Relaxed structures: Ba4AgAuO6

In Ba4AgAuO6 at 20 GPa, every Au atom was replaced by Ga or Y. Each began in the structure of Ba4AgAuO6, and the atoms and the lattice relaxed at 20 GPa within its symmetry.

Ba4AgGaO6 (Cmcm), at 20 GPa, relaxed in r2SCAN (VASP):
{"group": "Cmcm", "cell": {"a": 12.922, "b": 5.374, "c": 10.409}, "sites": [["Ag", "4c", 0, 0.3738, 0.25], ["Ba", "8e", 0.1519, 0.5, 0], ["Ba", "8g", 0.1484, 0.0943, 0.75], ["Ga", "4a", 0, 0, 0], ["O", "8e", 0.1481, 0, 0], ["O", "8f", 0, 0.275, 0.6058], ["O", "8g", 0.1588, 0.3801, 0.25]]}

Ba4AgGaO6 (Cmcm), at 20 GPa, relaxed in PBEsol (VASP):
{"group": "Cmcm", "cell": {"a": 12.815, "b": 5.329, "c": 10.28}, "sites": [["Ag", "4c", 0, 0.3697, 0.25], ["Ba", "8e", 0.1517, 0.5, 0], ["Ba", "8g", 0.1488, 0.0969, 0.75], ["Ga", "4a", 0, 0, 0], ["O", "8e", 0.1489, 0, 0], ["O", "8f", 0, 0.2784, 0.607], ["O", "8g", 0.1586, 0.3761, 0.25]]}

Ba4AgYO6 (Cmcm), at 20 GPa, relaxed in r2SCAN (VASP):
{"group": "Cmcm", "cell": {"a": 13.334, "b": 5.432, "c": 10.403}, "sites": [["Ag", "4c", 0, 0.3512, 0.25], ["Ba", "8e", 0.1505, 0.5, 0], ["Ba", "8g", 0.155, 0.1168, 0.75], ["O", "8e", 0.1613, 0, 0], ["O", "8f", 0, 0.3121, 0.6169], ["O", "8g", 0.1558, 0.3522, 0.25], ["Y", "4a", 0, 0, 0]]}

Ba4AgYO6 (Cmcm), at 20 GPa, relaxed in PBEsol (VASP):
{"group": "Cmcm", "cell": {"a": 13.231, "b": 5.38, "c": 10.266}, "sites": [["Ag", "4c", 0, 0.3495, 0.25], ["Ba", "8e", 0.1501, 0.5, 0], ["Ba", "8g", 0.1554, 0.1179, 0.75], ["O", "8e", 0.1618, 0, 0], ["O", "8f", 0, 0.3141, 0.6177], ["O", "8g", 0.1558, 0.3502, 0.25], ["Y", "4a", 0, 0, 0]]}
